Relaxed structures: MnCo2Si

In MnCo2Si, one Co atom in 16 was replaced by Sc or Zr. All runs used one cell of 32 atoms, in which the atoms and the lattice relaxed.

Sc substituting for Co in MnCo2Si (Fm-3m), 1 in 16, spin-polarized, relaxed in r2SCAN:
{"group": "F-43m", "cell": {"a": 11.294}, "sites": [["Co", "4b", 0, 0, 0.5], ["Co", "4c", 0.25, 0.25, 0.25], ["Co", "4d", 0.25, 0.25, 0.75], ["Co", "24f", 0, 0, 0.2491], ["Co", "24g", 0.0004, 0.25, 0.25], ["Mn", "16e", 0.1238, 0.1238, 0.6238], ["Mn", "16e", 0.1293, 0.1293, 0.1293], ["Sc", "4a", 0, 0, 0], ["Si", "16e", 0.124, 0.124, 0.376], ["Si", "16e", 0.1329, 0.1329, 0.8671]]}

Sc substituting for Co in MnCo2Si (Fm-3m), 1 in 16, spin-polarized, relaxed in PBEsol:
{"group": "F-43m", "cell": {"a": 11.235}, "sites": [["Co", "4b", 0, 0, 0.5], ["Co", "4c", 0.25, 0.25, 0.25], ["Co", "4d", 0.25, 0.25, 0.75], ["Co", "24f", 0, 0, 0.2491], ["Co", "24g", 0.0008, 0.25, 0.25], ["Mn", "16e", 0.124, 0.124, 0.624], ["Mn", "16e", 0.1291, 0.1291, 0.1291], ["Sc", "4a", 0, 0, 0], ["Si", "16e", 0.1237, 0.1237, 0.3763], ["Si", "16e", 0.1326, 0.1326, 0.8674]]}

Zr substituting for Co in MnCo2Si (Fm-3m), 1 in 16, spin-polarized, relaxed in r2SCAN:
{"group": "F-43m", "cell": {"a": 11.335}, "sites": [["Co", "4b", 0, 0, 0.5], ["Co", "4c", 0.25, 0.25, 0.25], ["Co", "4d", 0.25, 0.25, 0.75], ["Co", "24f", 0, 0, 0.2482], ["Co", "24g", 0.0005, 0.25, 0.25], ["Mn", "16e", 0.1236, 0.1236, 0.6236], ["Mn", "16e", 0.1312, 0.1312, 0.1312], ["Si", "16e", 0.1235, 0.1235, 0.3765], ["Si", "16e", 0.1342, 0.1342, 0.8658], ["Zr", "4a", 0, 0, 0]]}

Zr substituting for Co in MnCo2Si (Fm-3m), 1 in 16, spin-polarized, relaxed in PBEsol:
{"group": "F-43m", "cell": {"a": 11.244}, "sites": [["Co", "4b", 0, 0, 0.5], ["Co", "4c", 0.25, 0.25, 0.25], ["Co", "4d", 0.25, 0.25, 0.75], ["Co", "24f", 0, 0, 0.2524], ["Co", "24g", 0.0002, 0.25, 0.25], ["Mn", "16e", 0.1239, 0.1239, 0.6239], ["Mn", "16e", 0.1293, 0.1293, 0.1293], ["Si", "16e", 0.1241, 0.1241, 0.3759], ["Si", "16e", 0.133, 0.133, 0.867], ["Zr", "4a", 0, 0, 0]]}
